Relaxed structures from a DFT study of interstitial Au in AlN (P63mc)

They can include metastable forms and reference structures, such as a clean host or a free molecule. Learned potentials proposed many of the starting structures, and made any amorphous part.

A periodic cell (Al78AuN78, charge +1), relaxed in r2SCAN:
157
Lattice="10.8748 2.6908 4.9791 6.2141 5.3816 -9.9581 -1.5535 8.0724 9.9581" pbc="T T T"
Al 7.763 6.281 -7.479
N 4.677 6.287 -5.569
N 7.773 6.277 -5.571
N 10.861 6.341 -5.629
Al 4.688 4.513 -4.952
Al 7.743 4.486 -4.978
Al 6.224 7.185 -4.977
Al 9.306 7.202 -4.979
Al 12.42 7.188 -4.988
N 4.674 4.497 -3.055
N 7.763 4.479 -3.079
N 6.226 7.18 -3.079
N 9.331 7.165 -3.077
N 12.426 7.164 -3.082
N 15.54 7.184 -3.062
N 7.781 9.858 -3.066
N 10.875 9.863 -3.06
N 13.969 9.86 -3.048
Al 6.219 3.588 -2.469
Al 10.876 6.237 -2.51
Al 4.682 6.285 -2.477
Al 7.77 6.274 -2.489
Al 14 6.33 -2.49
Al 6.22 8.97 -2.49
Al 9.327 8.955 -2.481
Al 12.419 8.959 -2.474
Al 15.545 8.983 -2.487
Al 3.131 3.629 -2.403
N 1.547 0.896 -0.607
N 6.219 3.586 -0.577
N 10.876 6.242 -0.589
N 4.672 6.277 -0.578
N 7.769 6.271 -0.589
N 12.428 8.946 -0.57
N 6.216 8.962 -0.59
N 9.329 8.957 -0.578
N 4.634 11.641 -0.55
N 10.884 11.646 -0.553
N 13.979 11.658 -0.567
N 3.123 3.6 -0.53
N 14.024 6.289 -0.535
N 7.786 11.648 -0.532
Al 3.1 1.782 -0.02
Al 1.573 4.463 0.039
Al 4.675 4.489 0.03
Al 7.767 4.481 0.008
Al 12.432 7.149 0.021
Al 3.12 7.163 -0.002
Al 6.221 7.17 0.008
Al 9.322 7.159 -0.006
Al 7.766 9.847 -0.002
Al 10.879 9.848 0.014
Al 4.674 9.853 0.016
Al 13.993 9.855 -0.01
Al 9.333 12.538 0.048
Al 6.203 12.566 -0.024
Al 12.433 12.554 0.021
Al 10.785 4.51 0.189
N 0 1.8 1.899
N 3.093 1.801 1.887
N 1.553 4.493 1.927
N 4.657 4.49 1.923
N 7.752 4.475 1.908
N 12.43 7.14 1.913
N 3.09 7.182 1.905
N 6.205 7.165 1.909
N 9.311 7.158 1.888
N 7.745 9.847 1.883
N 10.874 9.846 1.935
N 4.654 9.857 1.916
N 13.999 9.851 1.882
N 12.424 12.549 1.946
N 6.193 12.563 1.881
N 15.536 12.551 1.893
N 9.319 12.547 1.961
N 10.783 4.529 2.061
Al 9.279 8.938 2.441
Al 12.465 8.936 2.445
Al 7.72 11.638 2.435
Al 9.315 14.388 2.439
Al 3.102 3.589 2.495
Al 6.205 3.597 2.507
Al 1.533 6.288 2.492
Al 4.65 6.278 2.508
Al 7.759 6.264 2.498
Al 3.115 8.961 2.507
Al 6.205 8.951 2.5
Al 10.868 11.639 2.482
Al 14.008 11.635 2.458
Al 4.661 11.658 2.496
Al 12.433 14.379 2.462
Al 9.28 3.584 2.56
Al 10.856 6.304 2.555
N 9.26 8.909 4.323
N 12.49 8.916 4.328
N 7.696 11.628 4.321
N 0.005 3.594 4.394
N 3.099 3.603 4.397
N 6.202 3.594 4.405
N 9.297 3.584 4.442
N 1.533 6.306 4.401
N 4.645 6.281 4.408
N 7.747 6.258 4.401
N 10.872 6.306 4.441
N 3.139 8.978 4.439
N 6.214 8.953 4.397
N 10.848 11.621 4.45
N 14.014 11.636 4.353
N 4.656 11.655 4.4
N 12.426 14.39 4.351
Al 10.876 9.625 4.783
Al 9.15 12.646 4.774
Al 12.521 12.613 4.806
Al 1.553 4.496 4.988
Al 4.651 4.488 4.994
Al 7.749 4.478 5.013
Al 10.879 4.483 4.969
Al 9.286 7.141 5.002
Al 3.103 7.177 5.017
Al 6.203 7.165 4.996
Al 4.697 9.867 5.008
Al 7.756 9.852 4.962
Al 13.981 15.257 5.003
Al 1.738 9.918 5.287
Al 10.733 11.513 6.328
N 10.856 9.724 6.669
N 9.223 12.564 6.661
N 12.473 12.591 6.692
N 3.109 7.173 6.921
N 6.21 7.171 6.899
N 9.3 7.16 6.897
N 4.686 9.861 6.911
N 7.781 9.864 6.867
N 0.004 7.082 7.024
N 1.655 9.902 7.105
Al -0.01 8.967 7.393
Al 1.575 6.251 7.538
Al 4.664 6.269 7.496
Al 7.755 6.271 7.492
Al 10.873 6.277 7.471
Al 6.237 8.963 7.487
Al 9.323 8.954 7.459
Al 7.766 11.658 7.453
Al 3.172 8.945 7.577
Au 11.283 12.207 8.363
N 6.24 8.967 9.393
N 9.348 8.98 9.362
N 7.784 11.671 9.363
N 3.142 8.944 9.452
Al 9.327 7.175 9.954
Al 4.685 9.875 9.976
Al 7.796 9.878 9.966
Al 10.87 9.793 10.119
N 10.838 11.64 10.182
N 4.669 9.882 11.859
N 7.784 9.873 11.865
Al 9.305 8.941 12.502

A periodic cell (Al32AuN32, charge -1), relaxed in r2SCAN:
65
Lattice="7.7677 2.6908 -4.9791 -1.5535 8.0724 -4.9791 7.7677 2.6908 4.9791" pbc="T T T"
N 7.689 9.924 -8.079
N 4.636 9.797 -8.044
Al 6.208 8.978 -7.458
Al 3.107 9.012 -7.318
N 9.196 8.962 -5.769
Al 10.916 9.761 -5.669
N 10.866 11.64 -5.655
N 7.815 6.269 -5.573
N 6.201 9.014 -5.571
N 3.097 9.121 -5.416
N 4.763 6.331 -5.112
Al 3.025 7.24 -5.138
Al 9.4 7.223 -5.01
Al 7.78 9.871 -4.993
Al 7.824 4.495 -4.938
Al 6.391 7.275 -4.929
Al 4.671 9.942 -4.948
Al 12.414 12.461 -4.948
Au 11.485 8.36 -3.877
N 4.66 4.396 -3.097
N 1.502 4.459 -3.113
N 7.786 4.508 -3.064
N 10.845 4.565 -3.066
N 3.011 7.23 -3.132
N 6.382 7.281 -3.135
N 4.706 9.906 -3.057
N 7.813 9.866 -3.074
Al 4.727 6.34 -3.03
N 9.299 7.156 -3.008
N 13.99 9.862 -3.011
Al 3.046 3.516 -2.684
Al 1.46 6.268 -2.659
Al 6.261 3.537 -2.602
Al 3.1 9.033 -2.603
Al 0.014 3.564 -2.479
Al 9.317 3.614 -2.472
Al 6.246 8.974 -2.459
Al 7.751 6.276 -2.442
Al 10.856 6.281 -2.319
Al 9.3 8.954 -2.347
N 12.508 7.182 -2.198
N 10.916 9.893 -2.203
Al 12.605 9.073 -1.993
N 4.834 6.401 -1.185
N 3.029 3.525 -0.82
Al 4.612 4.575 -0.766
N 6.216 3.6 -0.678
N 1.578 0.89 -0.583
N 9.293 3.578 -0.583
N 7.718 6.241 -0.557
N 6.199 8.935 -0.569
N 9.2 8.911 -0.456
N 10.782 6.196 -0.432
N 14.116 6.174 -0.423
Al 12.459 7.077 -0.142
Al 3.078 1.877 0.011
Al 10.872 4.387 0.007
Al 7.729 4.469 0.006
Al 6.132 7.117 -0.037
Al 9.237 7.129 0.026
Al 7.695 9.875 0.021
N 10.897 4.385 1.874
N 7.778 4.456 1.918
Al 9.347 3.569 2.504
Al 6.296 3.558 2.652

A periodic cell (Al78AuN78, charge -1), relaxed in r2SCAN:
157
Lattice="10.8748 2.6908 4.9791 6.2141 5.3816 -9.9581 -1.5535 8.0724 9.9581" pbc="T T T"
Al 7.776 6.287 -7.475
N 10.803 6.198 -5.789
N 7.793 6.289 -5.573
Al 12.366 7.253 -5.577
N 4.695 6.283 -5.542
Al 7.791 4.5 -4.975
Al 6.252 7.192 -4.985
Al 9.385 7.217 -5.008
Al 4.72 4.49 -4.92
Au 11.403 8.357 -3.788
N 7.766 4.477 -3.069
N 6.212 7.194 -3.086
N 15.545 7.18 -3.062
N 7.807 9.852 -3.103
N 4.691 4.503 -3.027
N 9.264 7.144 -3.035
N 14.025 9.89 -3.04
Al 3.097 3.588 -2.545
Al 6.225 3.576 -2.478
Al 4.687 6.298 -2.454
Al 7.736 6.276 -2.491
Al 6.229 8.984 -2.494
Al 15.569 8.977 -2.471
Al 10.853 6.261 -2.337
Al 14.054 6.261 -2.346
Al 9.292 8.956 -2.336
N 12.503 7.186 -2.222
N 10.915 9.912 -2.245
Al 12.647 9.099 -2.023
N 1.537 0.881 -0.61
N 3.092 3.596 -0.635
N 6.221 3.576 -0.561
N 4.659 6.296 -0.573
N 7.727 6.288 -0.613
N 6.186 8.984 -0.591
N 7.753 11.65 -0.603
N 4.645 11.674 -0.587
N 14.009 11.682 -0.579
N 10.775 6.228 -0.456
N 9.219 8.924 -0.454
N 10.883 11.805 -0.485
N 14.122 6.202 -0.444
N 12.547 9.043 -0.209
Al 3.082 1.798 -0.089
Al 4.631 4.497 -0.069
Al 7.824 4.502 -0.103
Al 12.457 7.135 -0.127
Al 3.076 7.195 -0.054
Al 10.849 9.913 -0.126
Al 10.873 4.454 0.035
Al 6.209 7.191 -0.003
Al 4.648 9.884 0.016
Al 6.206 12.559 0
Al 9.292 12.563 -0.001
Al 9.263 7.153 0.08
Al 7.723 9.87 0.053
Al 14.095 9.933 0.147
N 7.874 4.534 1.743
N 3.072 1.787 1.781
N 1.505 4.526 1.795
N 4.626 4.498 1.833
N 0.014 1.805 1.892
N 10.891 4.45 1.917
N 12.429 7.146 1.868
N 3.089 7.193 1.855
N 6.221 7.181 1.891
N 4.661 9.872 1.916
N 7.733 9.877 1.939
N 10.841 9.893 1.866
N 9.288 12.521 1.861
N 6.213 12.563 1.9
N 12.461 12.559 1.908
N 15.555 12.58 1.897
N 9.302 7.176 1.957
N 14.046 9.917 2.003
Al 6.295 3.636 2.137
Al 3.023 3.575 2.311
Al 12.417 8.978 2.342
Al 9.252 14.31 2.334
Al 1.545 6.291 2.448
Al 4.647 6.316 2.404
Al 10.881 6.271 2.449
Al 10.871 11.66 2.444
Al 12.476 14.339 2.431
Al 9.324 3.595 2.486
Al 7.769 6.263 2.497
Al 3.103 8.971 2.482
Al 6.207 8.964 2.511
Al 9.325 8.987 2.467
Al 4.672 11.665 2.505
Al 7.756 11.661 2.508
Al 14.006 11.696 2.534
N 6.409 3.707 3.919
N 2.992 3.578 4.156
N 4.664 6.252 4.318
N 12.418 8.992 4.305
N 12.421 14.375 4.335
N -0.002 3.601 4.371
N 9.323 3.593 4.393
Al 4.691 4.383 4.393
N 1.561 6.277 4.358
N 7.771 6.275 4.398
N 10.864 6.269 4.356
N 3.134 8.928 4.389
N 6.212 8.945 4.403
N 9.325 8.978 4.377
N 4.698 11.659 4.404
N 7.77 11.652 4.403
N 10.88 11.682 4.361
N 13.97 11.702 4.416
Al 1.571 4.479 4.937
Al 9.325 7.182 4.948
Al 12.399 7.208 4.881
Al 10.882 9.883 4.931
Al 9.329 12.58 4.935
Al 7.747 4.471 4.965
Al 10.874 4.49 4.965
Al 3.131 7.131 4.965
Al 6.208 7.14 4.975
Al 1.593 9.817 5.021
Al 4.67 9.859 4.979
Al 7.773 9.856 4.962
Al 12.406 12.598 4.979
Al 13.959 15.263 4.992
N 10.88 9.903 6.848
N 0.022 7.159 6.862
N 3.133 7.155 6.869
N 6.218 7.173 6.877
N 9.327 7.197 6.857
N 1.565 9.83 6.908
N 4.667 9.861 6.885
N 7.78 9.871 6.856
N 9.342 12.604 6.85
N 12.438 12.591 6.885
Al 10.874 6.296 7.441
Al 6.237 8.971 7.447
Al 9.341 8.988 7.437
Al 7.797 11.669 7.421
Al 1.574 6.26 7.456
Al 7.793 6.306 7.47
Al 0.003 8.945 7.466
Al 3.118 8.948 7.458
Al 10.883 11.692 7.46
Al 4.681 6.334 7.583
N 3.095 8.971 9.348
N 6.249 8.982 9.347
N 9.344 8.982 9.341
N 7.802 11.644 9.306
N 10.892 11.667 9.368
Al 4.669 9.824 9.905
Al 7.795 9.879 9.923
Al 10.894 9.867 9.94
Al 6.248 7.202 9.984
Al 9.343 7.202 9.953
N 4.663 9.825 11.81
N 7.789 9.878 11.826
Al 9.336 8.983 12.448

A periodic cell (Al78AuN78, charge +2, atomic moments summing to 0.8 μB), relaxed in r2SCAN:
157
Lattice="10.8748 2.6908 4.9791 6.2141 5.3816 -9.9581 -1.5535 8.0724 9.9581" pbc="T T T"
Al 7.812 6.242 -7.52
N 7.838 6.212 -5.638
N 10.885 6.274 -5.565
Al 6.214 6.909 -5.211
Al 4.623 4.446 -4.956
Al 9.337 7.154 -4.984
Al 12.428 7.172 -4.971
Al 6.212 8.766 -3.665
N 6.215 7.009 -3.297
N 7.765 9.873 -3.216
N 4.644 4.469 -3.063
N 7.772 4.476 -3.059
N 9.301 7.177 -3.081
N 12.418 7.168 -3.071
N 15.522 7.155 -3.088
N 10.852 9.854 -3.063
N 13.953 9.854 -3.086
Al 3.096 3.584 -2.469
Al 6.212 3.579 -2.487
Al 4.671 6.261 -2.502
Al 7.761 6.264 -2.494
Al 10.864 6.278 -2.475
Al 13.966 6.266 -2.477
Al 15.484 8.937 -2.537
Al 9.315 8.951 -2.472
Al 12.41 8.953 -2.478
Au 6.202 9.625 -1.605
N 15.463 8.903 -0.656
N 1.554 0.886 -0.569
N 3.105 3.592 -0.569
N 6.218 3.593 -0.586
N 4.688 6.295 -0.596
N 7.748 6.299 -0.587
N 10.854 6.288 -0.574
N 13.957 6.261 -0.578
N 9.314 8.979 -0.567
N 12.419 8.96 -0.581
N 13.945 11.641 -0.618
N 4.639 11.66 -0.581
N 7.79 11.661 -0.568
N 10.872 11.654 -0.579
Al 3.121 1.791 -0.012
Al 1.561 4.487 0.019
Al 4.667 4.484 -0.003
Al 7.769 4.488 0.006
Al 10.864 4.495 0.014
Al 3.13 7.181 0.012
Al 9.31 7.177 0.032
Al 12.414 7.168 0.018
Al 13.967 9.849 -0.008
Al 10.892 9.864 0.019
Al 6.215 12.551 0.017
Al 9.344 12.583 0.014
Al 6.218 7.072 0.159
N 6.222 8.944 0.22
Al 4.499 9.939 0.219
Al 7.925 9.937 0.227
N 15.535 12.567 1.751
N -0.002 1.764 1.945
N 3.124 1.781 1.881
N 1.555 4.48 1.949
N 4.663 4.482 1.895
N 7.776 4.483 1.91
N 10.872 4.487 1.919
N 3.125 7.182 1.91
N 9.322 7.174 1.935
N 12.424 7.175 1.921
N 10.898 9.861 1.92
N 14.004 9.867 1.896
N 6.22 12.519 1.903
N 9.334 12.566 1.909
N 12.445 12.554 1.902
N 6.219 7.087 2.036
N 4.582 9.901 2.058
N 7.862 9.899 2.068
Al 6.221 8.961 2.428
Al 3.137 3.563 2.458
Al 6.219 3.589 2.49
Al 9.32 3.592 2.498
Al 4.646 6.25 2.547
Al 1.558 6.309 2.459
Al 10.878 6.275 2.518
Al 12.448 8.965 2.506
Al 13.983 11.648 2.491
Al 10.882 11.658 2.499
Al 9.342 14.355 2.495
Al 12.423 14.351 2.491
Al 7.791 6.254 2.559
Al 9.379 8.948 2.576
Al 3.059 8.957 2.564
Al 4.647 11.696 2.555
Al 7.794 11.693 2.56
N 0.002 3.538 4.442
N 3.139 3.564 4.362
N 6.215 3.582 4.391
N 9.321 3.589 4.404
N 1.552 6.327 4.357
N 4.638 6.261 4.431
N 7.785 6.272 4.447
N 10.883 6.271 4.434
N 3.086 8.97 4.44
N 6.212 8.968 4.375
N 12.451 8.972 4.412
N 4.657 11.684 4.435
N 7.786 11.659 4.434
N 10.876 11.658 4.392
N 13.987 11.674 4.398
N 12.423 14.347 4.39
N 9.351 8.947 4.457
Al 1.66 4.557 4.789
Al 4.678 4.473 4.998
Al 7.758 4.476 4.983
Al 10.876 4.473 4.993
Al 3.113 7.191 5.004
Al 6.207 7.183 4.964
Al 9.331 7.162 5.026
Al 1.534 9.866 5.012
Al 4.667 9.864 4.974
Al 7.765 9.852 4.968
Al 10.893 9.875 4.993
Al 6.239 12.524 5.013
Al 9.333 12.558 5.002
Al 12.407 12.558 4.989
Al 13.955 15.257 4.982
N -0.002 7.181 6.877
N 3.107 7.176 6.894
N 6.198 7.177 6.872
N 9.326 7.166 6.948
N 1.545 9.865 6.907
N 4.661 9.866 6.878
N 7.758 9.866 6.873
N 10.881 9.883 6.881
N 12.416 12.549 6.886
N 9.317 12.562 6.895
Al 7.73 6.262 7.434
Al 10.88 6.253 7.439
Al 9.318 9.005 7.428
Al 1.565 6.321 7.463
Al 4.659 6.274 7.476
Al -0.006 8.979 7.485
Al 3.113 8.98 7.469
Al 6.209 8.97 7.463
Al 7.769 11.656 7.474
Al 10.863 11.673 7.484
N 9.316 9.023 9.329
N 3.119 8.976 9.365
N 6.217 8.967 9.368
N 7.763 11.674 9.374
N 10.862 11.673 9.382
Al 9.216 7.25 9.755
Al 7.748 9.892 9.95
Al 10.869 9.894 9.95
Al 6.196 7.18 9.96
Al 4.667 9.874 9.958
N 4.669 9.87 11.856
N 7.761 9.871 11.852
Al 9.302 9.013 12.426

A periodic cell (Al32AuN32, charge +2, atomic moments summing to 0.7 μB), relaxed in r2SCAN:
65
Lattice="7.7677 2.6908 -4.9791 -1.5535 8.0724 -4.9791 7.7677 2.6908 4.9791" pbc="T T T"
N 4.688 9.841 -8.054
N 7.778 9.881 -8.065
Al 6.242 8.943 -7.484
Al 3.196 8.899 -7.442
N 4.633 6.256 -5.566
N 3.12 8.954 -5.554
N 6.216 8.961 -5.593
N 10.905 11.657 -5.588
N 7.677 6.215 -5.371
N 9.325 9.065 -5.364
Al 7.766 4.399 -4.96
Al 3.07 7.138 -4.993
Al 6.132 7.203 -4.956
Al 9.27 7.195 -5.047
Al 4.67 9.854 -4.973
Al 7.697 9.912 -4.954
Al 10.943 9.899 -4.959
Al 12.444 12.54 -4.973
N 7.797 4.409 -3.101
N 10.896 4.439 -3.079
N 4.773 4.45 -3.059
N 3.078 7.144 -3.07
N 6.127 7.204 -3.096
N 12.472 7.17 -3.08
N 13.97 9.836 -3.087
N 4.662 9.856 -3.088
N 7.691 9.915 -3.093
N 10.95 9.865 -3.099
N 9.302 7.178 -3.005
Al 7.61 6.189 -2.714
Al 9.314 9.136 -2.716
Al 10.964 6.22 -2.639
Al 6.311 3.532 -2.466
Al 9.333 3.593 -2.479
Al 4.64 6.259 -2.477
Al 12.426 8.945 -2.478
Al 3.144 8.953 -2.498
Al 6.195 8.971 -2.472
Al 3.526 3.335 -2.262
Al -0.195 3.492 -2.29
N 1.179 4.695 -2.347
Al 1.528 6.488 -2.286
Al 9.183 7.245 -1.109
N 7.683 6.247 -0.781
N 9.298 9.044 -0.778
N 10.899 6.258 -0.696
N 1.558 0.89 -0.594
N 6.227 3.573 -0.579
N 9.32 3.611 -0.588
N 13.994 6.242 -0.612
N 4.661 6.264 -0.593
N 6.223 8.956 -0.579
N 3.123 3.57 -0.49
Al 3.106 1.721 0.031
Al 10.903 4.428 -0.019
Al 4.716 4.508 0.03
Al 7.774 4.523 -0.014
Al 6.224 7.163 -0.024
Al 12.488 7.167 -0.021
Al 7.776 9.852 -0.023
Au 9.877 6.862 1.049
N 10.955 4.39 1.919
N 7.775 4.511 1.907
Al 6.24 3.552 2.477
Al 9.322 3.604 2.502

A periodic cell (Al32AuN32, charge +1), relaxed in r2SCAN:
65
Lattice="7.7677 2.6908 -4.9791 -1.5535 8.0724 -4.9791 7.7677 2.6908 4.9791" pbc="T T T"
N 4.668 9.892 -8.028
N 7.762 9.867 -8.035
Al 3.106 9.01 -7.468
Al 6.214 8.997 -7.434
N 4.66 6.393 -5.576
N 10.971 11.615 -5.569
N 7.735 6.341 -5.485
N 3.087 9.008 -5.545
N 6.199 9.008 -5.54
N 9.286 9.012 -5.496
Al 4.646 9.9 -4.972
Al 7.811 4.523 -4.943
Al -0.008 7.211 -4.946
Al 3.109 7.213 -4.942
Al 6.183 7.242 -4.923
Al 7.725 9.903 -4.928
Al 10.886 9.854 -4.942
Al 12.465 12.561 -4.943
Al 9.17 7.323 -4.64
Al 3.293 3.558 -3.648
N 4.791 4.543 -3.296
N 1.524 4.513 -3.24
N 7.779 4.507 -3.055
N 3.112 7.152 -3.051
N 4.671 9.881 -3.079
N 10.875 9.892 -3.052
N 13.982 9.912 -3.066
N 6.183 7.207 -3.034
N 7.753 9.92 -3.035
N 10.892 4.391 -2.852
N 12.53 7.241 -2.865
N 9.238 7.253 -2.787
Al 10.895 6.287 -2.628
Al -0.034 3.615 -2.483
Al 6.21 3.613 -2.488
Al 4.652 6.241 -2.485
Al 1.547 6.295 -2.469
Al 3.185 8.925 -2.452
Al 6.219 8.995 -2.455
Al 12.44 9.06 -2.459
Al 9.274 3.559 -2.449
Al 7.685 6.27 -2.424
Al 9.308 9.086 -2.411
Au 2.491 3.725 -1.559
N 1.601 0.943 -0.553
N 6.182 3.623 -0.568
N 9.252 3.576 -0.587
N 4.653 6.244 -0.563
N 7.708 6.269 -0.56
N 14.1 6.255 -0.597
N 6.236 8.98 -0.565
N 10.928 6.286 -0.538
N 9.322 9.05 -0.548
Al 12.617 7.291 -0.251
Al 10.893 4.33 -0.237
Al 9.244 7.233 -0.21
Al 7.752 4.498 0.028
Al 6.189 7.198 0.022
Al 3.134 1.72 0.218
Al 4.735 4.533 0.194
N 3.14 3.588 0.289
N 10.92 4.424 1.695
N 7.801 4.523 1.919
Al 6.305 3.575 2.52
Al 9.371 3.656 2.491

A periodic cell (Al32AuN32, charge +4, net moment 1 μB), relaxed in HSE06:
65
Lattice="7.7677 2.6908 -4.9791 -1.5535 8.0724 -4.9791 7.7677 2.6908 4.9791" pbc="T T T"
N 7.677 9.934 -8.07
N 4.71 9.949 -7.591
Al 3.115 8.965 -7.43
Al 6.229 8.901 -7.264
N 7.787 6.355 -5.67
N 10.829 11.628 -5.672
N 9.345 8.971 -5.585
N 4.717 6.254 -5.539
N 3.099 8.957 -5.505
N 6.262 8.937 -5.403
Al 3.166 7.138 -4.995
Al 9.319 7.172 -4.979
Al 4.666 9.779 -4.96
Al 10.889 9.894 -4.979
Al 4.679 4.49 -4.886
Al 6.252 7.112 -4.932
Al 7.837 9.842 -4.936
Au 7.58 2.811 -4.108
N 1.593 4.529 -3.12
N 10.826 4.497 -3.085
N 3.101 7.141 -3.119
N 6.24 7.128 -3.051
N 9.322 7.144 -3.084
N 7.854 9.833 -3.07
N 10.914 9.901 -3.084
N 13.961 9.926 -3.083
N 4.683 4.488 -2.98
N 12.37 7.225 -3.041
N 4.659 9.827 -2.924
Al 0.019 3.764 -2.6
N 7.728 4.409 -2.634
Al 2.976 8.887 -2.603
Al 6.34 8.909 -2.613
Al 3.111 3.605 -2.469
Al 1.602 6.265 -2.482
Al 4.66 6.29 -2.467
Al 7.787 6.289 -2.457
Al 9.413 8.93 -2.53
Al 10.873 6.28 -2.45
Al 12.44 8.993 -2.449
Al 9.401 3.631 -2.289
Al 6.093 3.668 -2.096
Al 0.013 1.891 -0.942
Al 4.589 9.836 -0.945
N 1.572 0.864 -0.662
N 3.093 3.589 -0.584
N 4.667 6.317 -0.583
N 10.937 6.266 -0.561
N 9.432 8.92 -0.645
N 6.262 9.01 -0.648
N 7.786 6.313 -0.53
N 14.023 6.273 -0.499
N 9.384 3.587 -0.429
N 6.196 3.614 -0.175
Al 7.945 9.788 -0.165
Al 3.086 1.82 0.01
Al 7.859 4.546 0.022
Al 10.961 4.508 0.044
Al 6.195 7.208 0.013
Al 9.395 7.166 -0.017
Al 4.524 4.581 0.061
Al 6.172 3.629 1.883
N 10.945 4.511 1.922
N 7.816 4.529 2.054
Al 9.455 3.534 2.364

A periodic cell (Al32AuN32, charge +3, net moment 2 μB), relaxed in HSE06:
65
Lattice="7.7677 2.6908 -4.9791 -1.5535 8.0724 -4.9791 7.7677 2.6908 4.9791" pbc="T T T"
N 7.756 9.888 -8.048
N 4.699 9.948 -7.562
Al 3.118 8.967 -7.41
Al 6.255 8.932 -7.298
N 7.793 6.358 -5.675
N 10.833 11.621 -5.674
N 9.361 8.961 -5.573
N 4.702 6.268 -5.545
N 3.1 8.959 -5.49
N 6.264 8.942 -5.423
Al 3.149 7.144 -4.987
Al 6.25 7.119 -4.95
Al 9.329 7.172 -4.975
Al 7.842 9.838 -4.952
Al 10.894 9.884 -4.975
Al 4.681 4.488 -4.944
Al 4.672 9.796 -4.94
Au 7.426 2.909 -4.101
N 1.614 4.524 -3.111
N 10.824 4.495 -3.085
N 3.118 7.128 -3.111
N 6.248 7.117 -3.071
N 9.317 7.149 -3.078
N 7.851 9.833 -3.089
N 10.91 9.906 -3.078
N 13.961 9.93 -3.085
N 4.702 4.475 -3.017
N 12.358 7.232 -3.04
N 4.665 9.802 -2.937
Al 0.029 3.765 -2.611
N 7.732 4.434 -2.576
Al 2.982 8.88 -2.61
Al 6.35 8.895 -2.61
Al 3.127 3.599 -2.477
Al 1.6 6.268 -2.476
Al 4.674 6.278 -2.478
Al 10.862 6.279 -2.453
Al 9.4 8.94 -2.515
Al 12.436 9.004 -2.452
Al 7.788 6.294 -2.43
Al 9.391 3.592 -2.318
Al 6.092 3.673 -2.066
Al 0.039 1.89 -0.943
Al 4.612 9.808 -0.937
N 13.955 6.309 -0.753
N 1.588 0.865 -0.677
N 6.272 8.976 -0.677
N 3.107 3.586 -0.585
N 4.674 6.303 -0.586
N 10.918 6.27 -0.566
N 9.402 8.937 -0.63
N 7.787 6.314 -0.509
N 9.383 3.581 -0.443
N 6.191 3.616 -0.168
Al 7.898 9.805 -0.084
Al 3.085 1.813 0.007
Al 7.847 4.533 0.037
Al 10.955 4.504 0.03
Al 6.2 7.207 0.008
Al 9.384 7.178 -0.007
Al 4.547 4.566 0.078
N 10.957 4.508 1.909
N 7.839 4.536 2.041
Al 6.168 3.63 2.094
Al 9.468 3.53 2.367

A periodic cell (Al32AuN32, charge +2, net moment 1 μB), relaxed in HSE06:
65
Lattice="7.7677 2.6908 -4.9791 -1.5535 8.0724 -4.9791 7.7677 2.6908 4.9791" pbc="T T T"
N 4.623 9.883 -8.069
N 7.675 9.921 -7.826
Al 6.113 8.94 -7.45
N 4.598 6.289 -5.59
N 7.681 6.252 -5.583
N 3.063 8.923 -5.585
N 6.118 8.934 -5.585
N 10.865 11.767 -5.629
N 9.348 8.985 -5.547
Al 9.293 7.061 -5.282
Al 11.061 9.987 -5.274
Al 7.639 9.904 -5.249
Al 7.713 4.491 -4.979
Al 6.16 7.164 -4.991
Al 4.598 9.872 -5.009
Al 12.389 12.616 -4.978
Al 3.15 7.205 -4.851
N 1.542 6.254 -4.788
Al -0.154 7.299 -4.695
Al 9.482 9.03 -3.703
N 7.72 9.852 -3.269
N 10.983 9.935 -3.327
N 9.302 7.19 -3.215
N 4.639 4.474 -3.107
N 7.736 4.509 -3.085
N 10.827 4.52 -3.09
N 6.199 7.183 -3.103
N 12.4 7.193 -3.082
N 4.618 9.9 -3.119
N 13.971 9.866 -3.092
N 1.54 4.383 -2.864
N 3.157 7.229 -2.933
Al 1.549 6.272 -2.651
Al 6.115 8.971 -2.559
Al 3.157 3.526 -2.469
Al 6.194 3.593 -2.497
Al 4.699 6.243 -2.51
Al 7.734 6.284 -2.51
Al 10.859 6.312 -2.489
Al 12.396 8.983 -2.527
Al 3.074 9.052 -2.513
Al 10.855 11.631 -2.525
Al 9.284 3.683 -2.442
Au 8.608 8.826 -1.65
N 1.51 0.886 -0.575
N 3.145 3.546 -0.588
N 6.198 3.581 -0.606
N 9.296 3.646 -0.576
N 4.748 6.245 -0.645
N 7.787 6.284 -0.576
N 10.828 6.295 -0.58
N 13.948 6.304 -0.603
N 6.199 9.005 -0.581
Al 3.085 1.769 -0.002
Al 4.666 4.481 0.004
Al 7.725 4.482 0.006
Al 10.86 4.498 0.004
Al 6.234 7.179 0.001
Al 12.392 7.187 -0.021
Al 9.323 7.048 0.219
N 10.855 4.448 1.896
N 7.739 4.457 1.895
Al 6.179 3.599 2.483
Al 9.297 3.58 2.47
Al 7.69 6.223 2.503
